Relaxed structures: MgCu4Zn3

In MgCu4Zn3, one Zn atom in 12 (site 3 of 3) was replaced by Ga or In. All runs used one cell of 32 atoms, in which the atoms and the lattice relaxed.

MgCu4Zn3 (P4/mmm), relaxed in PBEsol:
{"group": "P4/mmm", "cell": {"a": 4.063, "c": 6.242}, "sites": [["Cu", "4i", 0, 0.5, 0.2646], ["Mg", "1a", 0, 0, 0], ["Zn", "1b", 0, 0, 0.5], ["Zn", "1c", 0.5, 0.5, 0], ["Zn", "1d", 0.5, 0.5, 0.5]]}

MgCu4Zn3 (P4/mmm), relaxed in HSE06:
{"group": "P4/mmm", "cell": {"a": 4.19, "c": 6.206}, "sites": [["Cu", "4i", 0, 0.5, 0.2629], ["Mg", "1a", 0, 0, 0], ["Zn", "1b", 0, 0, 0.5], ["Zn", "1c", 0.5, 0.5, 0], ["Zn", "1d", 0.5, 0.5, 0.5]]}

Ga substituting for Zn (site 3 of 3) in MgCu4Zn3 (P4/mmm), 1 in 12, relaxed in r2SCAN:
{"group": "I4/mmm", "cell": {"a": 8.292, "c": 12.143}, "sites": [["Cu", "16n", 0, 0.2499, 0.3822], ["Cu", "16n", 0, 0.2508, 0.1181], ["Ga", "2b", 0, 0, 0.5], ["Mg", "8f", 0.25, 0.25, 0.25], ["Zn", "2a", 0, 0, 0], ["Zn", "4c", 0, 0.5, 0], ["Zn", "4d", 0, 0.5, 0.25], ["Zn", "4e", 0, 0, 0.2482], ["Zn", "8h", 0.2485, 0.2485, 0]]}

Ga substituting for Zn (site 3 of 3) in MgCu4Zn3 (P4/mmm), 1 in 12, relaxed in PBEsol:
{"group": "I4/mmm", "cell": {"a": 8.257, "c": 12.121}, "sites": [["Cu", "16n", 0, 0.25, 0.3823], ["Cu", "16n", 0, 0.2508, 0.118], ["Ga", "2b", 0, 0, 0.5], ["Mg", "8f", 0.25, 0.25, 0.25], ["Zn", "2a", 0, 0, 0], ["Zn", "4c", 0, 0.5, 0], ["Zn", "4d", 0, 0.5, 0.25], ["Zn", "4e", 0, 0, 0.2482], ["Zn", "8h", 0.2484, 0.2484, 0]]}

Ga substituting for Zn (site 3 of 3) in MgCu4Zn3 (P4/mmm), 1 in 12, relaxed in HSE06:
{"group": "I4/mmm", "cell": {"a": 8.42, "c": 12.292}, "sites": [["Cu", "16n", 0, 0.2494, 0.3817], ["Cu", "16n", 0, 0.251, 0.1188], ["Ga", "2b", 0, 0, 0.5], ["Mg", "8f", 0.25, 0.25, 0.25], ["Zn", "2a", 0, 0, 0], ["Zn", "4c", 0, 0.5, 0], ["Zn", "4d", 0, 0.5, 0.25], ["Zn", "4e", 0, 0, 0.2484], ["Zn", "8h", 0.2485, 0.2485, 0]]}

In substituting for Zn (site 3 of 3) in MgCu4Zn3 (P4/mmm), 1 in 12, relaxed in r2SCAN:
{"group": "I4/mmm", "cell": {"a": 8.352, "c": 12.178}, "sites": [["Cu", "16n", 0, 0.2505, 0.1184], ["Cu", "16n", 0, 0.2614, 0.3785], ["In", "2b", 0, 0, 0.5], ["Mg", "8f", 0.25, 0.25, 0.25], ["Zn", "2a", 0, 0, 0], ["Zn", "4c", 0, 0.5, 0], ["Zn", "4d", 0, 0.5, 0.25], ["Zn", "4e", 0, 0, 0.2484], ["Zn", "8h", 0.2482, 0.2482, 0]]}

In substituting for Zn (site 3 of 3) in MgCu4Zn3 (P4/mmm), 1 in 12, relaxed in PBEsol:
{"group": "I4/mmm", "cell": {"a": 8.319, "c": 12.139}, "sites": [["Cu", "16n", 0, 0.2505, 0.1183], ["Cu", "16n", 0, 0.2613, 0.3786], ["In", "2b", 0, 0, 0.5], ["Mg", "8f", 0.25, 0.25, 0.25], ["Zn", "2a", 0, 0, 0], ["Zn", "4c", 0, 0.5, 0], ["Zn", "4d", 0, 0.5, 0.25], ["Zn", "4e", 0, 0, 0.2485], ["Zn", "8h", 0.2483, 0.2483, 0]]}

In substituting for Zn (site 3 of 3) in MgCu4Zn3 (P4/mmm), 1 in 12, relaxed in HSE06:
{"group": "I4/mmm", "cell": {"a": 8.475, "c": 12.341}, "sites": [["Cu", "16n", 0, 0.2508, 0.1192], ["Cu", "16n", 0, 0.26, 0.3781], ["In", "2b", 0, 0, 0.5], ["Mg", "8f", 0.25, 0.25, 0.25], ["Zn", "2a", 0, 0, 0], ["Zn", "4c", 0, 0.5, 0], ["Zn", "4d", 0, 0.5, 0.25], ["Zn", "4e", 0, 0, 0.2484], ["Zn", "8h", 0.2481, 0.2481, 0]]}
